Relaxed structures from a DFT study of interstitial Ru in Ge (Fd-3m)

They can include metastable forms and reference structures, such as a clean host or a free molecule. Learned potentials proposed many of the starting structures, and made any amorphous part.

A periodic cell (Ge54Ru), relaxed in DD-RSH-CAM:
55
Lattice="8.5147 -8.5147 0 8.5147 0 8.5147 0 -8.5147 8.5147" pbc="T T T"
Ge 7.802 -6.384 2.129
Ge 4.972 -3.541 2.134
Ge 2.125 -0.714 2.129
Ge 9.221 -10.651 3.541
Ge 6.383 -7.805 3.541
Ge 3.549 -4.966 3.553
Ge 7.838 -9.193 4.949
Ge 10.77 -6.255 4.862
Ge 4.967 -6.39 4.96
Ge 2.124 -3.55 4.96
Ge 7.775 -3.526 4.993
Ge 4.984 -0.735 4.989
Ge 6.393 -10.648 6.305
Ge 9.307 -7.727 6.29
Ge 9.251 -13.494 6.407
Ge 12.065 -10.653 6.383
Ge 3.542 -7.777 6.412
Ge 6.379 -4.965 6.385
Ge 4.953 -9.263 7.745
Ge 10.668 -9.174 7.747
Ge 7.858 -6.366 7.746
Ge 7.778 -12.078 7.751
Ge 13.495 -6.403 7.845
Ge 4.986 -3.53 7.789
Ge 7.815 -0.693 7.827
Ge 2.187 -6.325 7.88
Ge 10.619 -3.534 7.851
Ge 9.202 -10.611 9.101
Ge 6.44 -7.855 9.091
Ge 9.247 -16.295 9.237
Ge 6.395 -13.47 9.236
Ge 3.557 -10.634 9.237
Ge 14.904 -10.64 9.232
Ge 12.061 -7.804 9.242
Ge 9.223 -4.973 9.246
Ge 12.16 -13.414 9.268
Ge 7.827 -9.219 10.617
Ge 13.48 -9.217 10.633
Ge 7.808 -3.554 10.633
Ge 10.453 -11.966 10.681
Ge 5.061 -6.598 10.651
Ge 10.637 -6.394 10.654
Ru 12.459 -13.089 11.625
Ge 14.933 -13.557 11.969
Ge 12 -10.595 11.994
Ge 12.082 -16.381 12.088
Ge 9.158 -13.456 12.093
Ge 6.401 -10.626 12.057
Ge 9.214 -7.811 12.079
Ge 10.651 -9.223 13.52
Ge 7.794 -6.368 13.509
Ge 13.416 -12.107 13.561
Ge 14.9 -16.321 14.923
Ge 9.218 -10.641 14.929
Ge 12.051 -13.484 15.018

A periodic cell (Ge54Ru, charge -1, net moment 1 μB), relaxed in r2SCAN with forces of up to 0.13 eV/Å left:
55
Lattice="8.5147 -8.5147 0 8.5147 0 8.5147 0 -8.5147 8.5147" pbc="T T T"
Ge 7.829 -6.371 2.135
Ge 4.981 -3.554 2.119
Ge 2.159 -0.689 2.165
Ge 9.222 -10.649 3.542
Ge 6.403 -7.817 3.54
Ge 3.541 -4.97 3.54
Ge 4.97 -6.395 4.942
Ge 7.814 -3.546 4.933
Ge 7.819 -9.224 4.971
Ge 10.713 -6.316 4.974
Ge 2.124 -3.554 4.962
Ge 5.012 -0.693 4.954
Ge 6.376 -10.674 6.349
Ge 9.275 -7.778 6.344
Ge 9.197 -13.503 6.358
Ge 12.075 -10.625 6.356
Ge 3.537 -7.819 6.361
Ge 6.393 -4.963 6.362
Ge 7.796 -12.075 7.777
Ge 4.963 -9.251 7.755
Ge 10.667 -9.205 7.775
Ge 2.107 -6.398 7.766
Ge 7.83 -6.388 7.754
Ge 13.477 -6.35 7.829
Ge 4.971 -3.534 7.767
Ge 10.543 -3.465 7.896
Ge 7.829 -0.747 7.869
Ge 6.405 -7.83 9.144
Ge 6.4 -13.488 9.228
Ge 12.05 -13.478 9.158
Ge 9.236 -10.644 9.172
Ge 12.084 -7.8 9.217
Ge 9.249 -16.316 9.256
Ge 14.888 -10.679 9.261
Ge 3.564 -10.619 9.255
Ge 9.189 -4.992 9.263
Ge 4.974 -6.399 10.52
Ge 10.646 -12.062 10.588
Ge 7.81 -9.237 10.581
Ge 13.47 -9.237 10.644
Ge 10.641 -6.413 10.635
Ge 7.769 -3.591 10.69
Ge 6.398 -10.634 12.039
Ge 9.198 -7.823 12.042
Ge 12.128 -16.271 12.054
Ge 14.837 -13.562 12.062
Ge 9.267 -13.471 12.059
Ge 12.056 -10.675 12.055
Ge 10.632 -9.237 13.446
Ge 13.43 -12.1 13.49
Ge 7.774 -6.441 13.484
Ru 13.427 -14.806 13.798
Ge 9.199 -10.625 14.888
Ge 14.948 -16.394 15.009
Ge 11.964 -13.35 15.091
